Relaxed structures: Mo4SeTe7

Biaxial strain was applied to Mo4SeTe7 in the (0001) plane. Positive strain is tensile. The atoms and the rest of the lattice relaxed, so that the only stress is the imposed one.

Mo4SeTe7 (P3m1), relaxed in LDA (SIESTA):
{"group": "P3m1", "cell": {"a": 3.477, "c": 27.266}, "sites": [["Mo", "1b", "1/3", "2/3", 0.1296], ["Mo", "1b", "1/3", "2/3", 0.6227], ["Mo", "1c", "2/3", "1/3", 0.3684], ["Mo", "1c", "2/3", "1/3", 0.8762], ["Se", "1b", "1/3", "2/3", 0.3098], ["Te", "1b", "1/3", "2/3", 0.4358], ["Te", "1b", "1/3", "2/3", 0.8093], ["Te", "1b", "1/3", "2/3", 0.9432], ["Te", "1c", "2/3", "1/3", 0.0627], ["Te", "1c", "2/3", "1/3", 0.1966], ["Te", "1c", "2/3", "1/3", 0.5558], ["Te", "1c", "2/3", "1/3", 0.6897]]}

Mo4SeTe7 (P3m1), +0.5% biaxial strain in the (0001) plane, relaxed in rev-vdW-DF2 (VASP):
{"group": "P3m1", "cell": {"a": 3.522, "c": 27.793}, "sites": [["Mo", "1b", "1/3", "2/3", 0.1295], ["Mo", "1b", "1/3", "2/3", 0.6228], ["Mo", "1c", "2/3", "1/3", 0.3686], ["Mo", "1c", "2/3", "1/3", 0.8762], ["Se", "1b", "1/3", "2/3", 0.3114], ["Te", "1b", "1/3", "2/3", 0.4345], ["Te", "1b", "1/3", "2/3", 0.8107], ["Te", "1b", "1/3", "2/3", 0.9417], ["Te", "1c", "2/3", "1/3", 0.064], ["Te", "1c", "2/3", "1/3", 0.195], ["Te", "1c", "2/3", "1/3", 0.5573], ["Te", "1c", "2/3", "1/3", 0.6883]]}

Mo4SeTe7 (P3m1), +0.5% biaxial strain in the (0001) plane, relaxed in LDA (SIESTA):
{"group": "P3m1", "cell": {"a": 3.494, "c": 27.19}, "sites": [["Mo", "1b", "1/3", "2/3", 0.1297], ["Mo", "1b", "1/3", "2/3", 0.6227], ["Mo", "1c", "2/3", "1/3", 0.3684], ["Mo", "1c", "2/3", "1/3", 0.8761], ["Se", "1b", "1/3", "2/3", 0.3099], ["Te", "1b", "1/3", "2/3", 0.4358], ["Te", "1b", "1/3", "2/3", 0.8093], ["Te", "1b", "1/3", "2/3", 0.9431], ["Te", "1c", "2/3", "1/3", 0.0628], ["Te", "1c", "2/3", "1/3", 0.1966], ["Te", "1c", "2/3", "1/3", 0.5559], ["Te", "1c", "2/3", "1/3", 0.6897]]}

Mo4SeTe7 (P3m1), +1% biaxial strain in the (0001) plane, relaxed in rev-vdW-DF2 (VASP):
{"group": "P3m1", "cell": {"a": 3.54, "c": 27.719}, "sites": [["Mo", "1b", "1/3", "2/3", 0.1295], ["Mo", "1b", "1/3", "2/3", 0.6228], ["Mo", "1c", "2/3", "1/3", 0.3686], ["Mo", "1c", "2/3", "1/3", 0.8761], ["Se", "1b", "1/3", "2/3", 0.3114], ["Te", "1b", "1/3", "2/3", 0.4345], ["Te", "1b", "1/3", "2/3", 0.8108], ["Te", "1b", "1/3", "2/3", 0.9416], ["Te", "1c", "2/3", "1/3", 0.0641], ["Te", "1c", "2/3", "1/3", 0.1949], ["Te", "1c", "2/3", "1/3", 0.5574], ["Te", "1c", "2/3", "1/3", 0.6883]]}

Mo4SeTe7 (P3m1), +1% biaxial strain in the (0001) plane, relaxed in LDA (SIESTA):
{"group": "P3m1", "cell": {"a": 3.511, "c": 27.118}, "sites": [["Mo", "1b", "1/3", "2/3", 0.1296], ["Mo", "1b", "1/3", "2/3", 0.6228], ["Mo", "1c", "2/3", "1/3", 0.3684], ["Mo", "1c", "2/3", "1/3", 0.8761], ["Se", "1b", "1/3", "2/3", 0.31], ["Te", "1b", "1/3", "2/3", 0.4357], ["Te", "1b", "1/3", "2/3", 0.8094], ["Te", "1b", "1/3", "2/3", 0.943], ["Te", "1c", "2/3", "1/3", 0.0629], ["Te", "1c", "2/3", "1/3", 0.1965], ["Te", "1c", "2/3", "1/3", 0.556], ["Te", "1c", "2/3", "1/3", 0.6896]]}

Mo4SeTe7 (P3m1), +1.5% biaxial strain in the (0001) plane, relaxed in rev-vdW-DF2 (VASP):
{"group": "P3m1", "cell": {"a": 3.557, "c": 27.652}, "sites": [["Mo", "1b", "1/3", "2/3", 0.1294], ["Mo", "1b", "1/3", "2/3", 0.6228], ["Mo", "1c", "2/3", "1/3", 0.3686], ["Mo", "1c", "2/3", "1/3", 0.8762], ["Se", "1b", "1/3", "2/3", 0.3115], ["Te", "1b", "1/3", "2/3", 0.4345], ["Te", "1b", "1/3", "2/3", 0.8109], ["Te", "1b", "1/3", "2/3", 0.9416], ["Te", "1c", "2/3", "1/3", 0.0641], ["Te", "1c", "2/3", "1/3", 0.1948], ["Te", "1c", "2/3", "1/3", 0.5575], ["Te", "1c", "2/3", "1/3", 0.6882]]}

Mo4SeTe7 (P3m1), +1.5% biaxial strain in the (0001) plane, relaxed in LDA (SIESTA):
{"group": "P3m1", "cell": {"a": 3.529, "c": 27.055}, "sites": [["Mo", "1b", "1/3", "2/3", 0.1296], ["Mo", "1b", "1/3", "2/3", 0.6227], ["Mo", "1c", "2/3", "1/3", 0.3685], ["Mo", "1c", "2/3", "1/3", 0.8761], ["Se", "1b", "1/3", "2/3", 0.3101], ["Te", "1b", "1/3", "2/3", 0.4357], ["Te", "1b", "1/3", "2/3", 0.8095], ["Te", "1b", "1/3", "2/3", 0.9429], ["Te", "1c", "2/3", "1/3", 0.0629], ["Te", "1c", "2/3", "1/3", 0.1963], ["Te", "1c", "2/3", "1/3", 0.5561], ["Te", "1c", "2/3", "1/3", 0.6895]]}

Mo4SeTe7 (P3m1), +1.5% biaxial strain in the (0001) plane, other dimensions held, relaxed in rev-vdW-DF2 (VASP):
{"group": "P3m1", "cell": {"a": 3.557, "c": 27.864}, "sites": [["Mo", "1b", "1/3", "2/3", 0.1294], ["Mo", "1b", "1/3", "2/3", 0.6228], ["Mo", "1c", "2/3", "1/3", 0.3685], ["Mo", "1c", "2/3", "1/3", 0.8763], ["Se", "1b", "1/3", "2/3", 0.3118], ["Te", "1b", "1/3", "2/3", 0.4339], ["Te", "1b", "1/3", "2/3", 0.8114], ["Te", "1b", "1/3", "2/3", 0.9412], ["Te", "1c", "2/3", "1/3", 0.0646], ["Te", "1c", "2/3", "1/3", 0.1944], ["Te", "1c", "2/3", "1/3", 0.5579], ["Te", "1c", "2/3", "1/3", 0.6877]]}

Mo4SeTe7 (P3m1), +1.5% biaxial strain in the (0001) plane, other dimensions held, relaxed in LDA (SIESTA):
{"group": "P3m1", "cell": {"a": 3.529, "c": 27.275}, "sites": [["Mo", "1b", "1/3", "2/3", 0.1296], ["Mo", "1b", "1/3", "2/3", 0.6228], ["Mo", "1c", "2/3", "1/3", 0.3685], ["Mo", "1c", "2/3", "1/3", 0.8762], ["Se", "1b", "1/3", "2/3", 0.3105], ["Te", "1b", "1/3", "2/3", 0.4352], ["Te", "1b", "1/3", "2/3", 0.81], ["Te", "1b", "1/3", "2/3", 0.9425], ["Te", "1c", "2/3", "1/3", 0.0634], ["Te", "1c", "2/3", "1/3", 0.1959], ["Te", "1c", "2/3", "1/3", 0.5565], ["Te", "1c", "2/3", "1/3", 0.6891]]}
